Relaxed structures: MnAsO3

Films of MnAsO3 with (11-20) faces were cut to different thicknesses. Each has the bulk's composition, and bare surfaces. Indices refer to the conventional cell of the ordered crystal (R3m). The in-plane lattice was held at the bulk's, and all atoms relaxed.

The (11-20) surface of MnAsO3 (R3m), 5.5 Å film, spin-polarized, relaxed in PBEsol (VASP):
10
Lattice="5.763 0.0021 0 -0.287 3.9625 0 0 0 18.2557" pbc="T T F"
O 1.453 0.096 6.565
As 0.749 1.388 7.583
O 2.488 2.029 7.764
Mn 2.545 3.934 7.849
O 1.178 0.257 9.058
O 4.06 0.258 9.198
Mn 5.427 3.936 10.407
O 5.369 2.03 10.492
As 3.63 1.389 10.673
O 4.335 0.097 11.691

The (11-20) surface of MnAsO3 (R3m), 8.2 Å film, spin-polarized, relaxed in PBEsol (VASP):
15
Lattice="5.763 0.0021 0 -0.287 3.9625 0 0 0 20.9902" pbc="T T F"
O 1.469 0.049 6.604
As 0.783 1.347 7.615
O 2.543 1.968 7.817
Mn 2.603 3.87 7.851
O 1.164 0.257 9.111
O 4.146 0.237 9.258
Mn 5.716 0.081 10.495
As 3.53 1.504 10.495
O 5.275 2.111 10.495
O 4.146 0.237 11.732
O 1.164 0.257 11.879
Mn 2.603 3.87 13.139
O 2.543 1.968 13.173
As 0.783 1.347 13.375
O 1.469 0.049 14.386

The (11-20) surface of MnAsO3 (R3m), 10.9 Å film, spin-polarized, relaxed in PBEsol (VASP):
20
Lattice="5.763 0.0021 0 -0.287 3.9625 0 0 0 23.7247" pbc="T T F"
O 1.51 0.039 6.577
As 0.807 1.331 7.588
O 2.562 1.963 7.799
Mn 2.61 3.861 7.856
O 1.19 0.242 9.077
O 4.136 0.206 9.263
Mn 5.744 0.039 10.494
As 3.544 1.474 10.506
O 5.3 2.066 10.517
O 4.118 0.231 11.765
O 1.237 0.23 11.96
Mn 2.863 0.038 13.231
As 0.662 1.473 13.219
O 2.419 2.065 13.207
O 1.254 0.205 14.462
O 4.072 0.243 14.648
O 5.443 1.964 15.926
Mn -0.272 3.86 15.869
As 3.689 1.332 16.136
O 4.392 0.04 17.148
